Relaxed structures: LaInO3

In LaInO3, a fraction x of the La atoms was replaced by Bi. Every composition used one cell of 20 atoms with 4 of these sites, and the atoms and the lattice relaxed.

LaInO3 (Pnma), relaxed in LDA (CP2K):
{"group": "Pnma", "cell": {"a": 5.922, "b": 8.171, "c": 5.683}, "sites": [["In", "4a", 0, 0, 0], ["La", "4c", 0.0568, 0.25, 0.5168], ["O", "4c", 0.0471, 0.75, 0.884], ["O", "8d", 0.1978, 0.5611, 0.3049]]}

La3BiIn4O12 (Pm), relaxed in LDA (CP2K):
{"group": "Pm", "cell": {"a": 5.654, "b": 8.15, "c": 5.95, "beta": 90.71}, "sites": [["Bi", "1a", 0.4938, 0, 0.0399], ["In", "2c", 0.0028, 0.2503, 0.0014], ["In", "2c", 0.5016, 0.2489, 0.4932], ["La", "1a", 0.0158, 0, 0.5538], ["La", "1b", 0.5214, 0.5, 0.9378], ["La", "1b", 0.9843, 0.5, 0.4409], ["O", "1a", 0.6145, 0, 0.4568], ["O", "1a", 0.8728, 0, 0.9478], ["O", "1b", 0.1189, 0.5, 0.0418], ["O", "1b", 0.3884, 0.5, 0.5475], ["O", "2c", 0.1746, 0.2026, 0.3191], ["O", "2c", 0.3139, 0.1855, 0.808], ["O", "2c", 0.695, 0.3119, 0.1961], ["O", "2c", 0.8071, 0.3101, 0.6991]]}

LaBiIn2O6 (Pmn21), relaxed in LDA (CP2K):
{"group": "Pmn2_1", "cell": {"a": 8.119, "b": 5.99, "c": 5.605}, "sites": [["Bi", "2a", 0, 0.2044, 0.9996], ["In", "4b", 0.2487, 0.7567, 0.994], ["La", "2a", 0, 0.6893, 0.4763], ["O", "2a", 0, 0.3031, 0.6227], ["O", "2a", 0, 0.7901, 0.8823], ["O", "4b", 0.1854, 0.4454, 0.1857], ["O", "4b", 0.2087, 0.9248, 0.3299]]}

LaBi3In4O12 (Pm), relaxed in LDA (CP2K):
{"group": "Pm", "cell": {"a": 5.602, "b": 8.076, "c": 6.002, "beta": 90.67}, "sites": [["Bi", "1a", 0.0041, 0, 0.544], ["Bi", "1a", 0.4875, 0, 0.0456], ["Bi", "1b", 0.5087, 0.5, 0.9512], ["In", "2c", 0.4967, 0.2495, 0.5006], ["In", "2c", 0.9981, 0.2482, 0.9951], ["La", "1b", 0.9783, 0.5, 0.4396], ["O", "1a", 0.6267, 0, 0.4483], ["O", "1a", 0.8664, 0, 0.9556], ["O", "1b", 0.1288, 0.5, 0.0501], ["O", "1b", 0.3845, 0.5, 0.5429], ["O", "2c", 0.1692, 0.1953, 0.3158], ["O", "2c", 0.3314, 0.1979, 0.8216], ["O", "2c", 0.687, 0.3158, 0.1947], ["O", "2c", 0.8251, 0.297, 0.6835]]}

BiInO3 (Pnma), relaxed in LDA (CP2K):
{"group": "Pnma", "cell": {"a": 6.025, "b": 8.023, "c": 5.588}, "sites": [["Bi", "4c", 0.0472, 0.25, 0.5106], ["In", "4a", 0, 0, 0], ["O", "4c", 0.0485, 0.75, 0.8686], ["O", "8d", 0.1836, 0.5544, 0.3296]]}
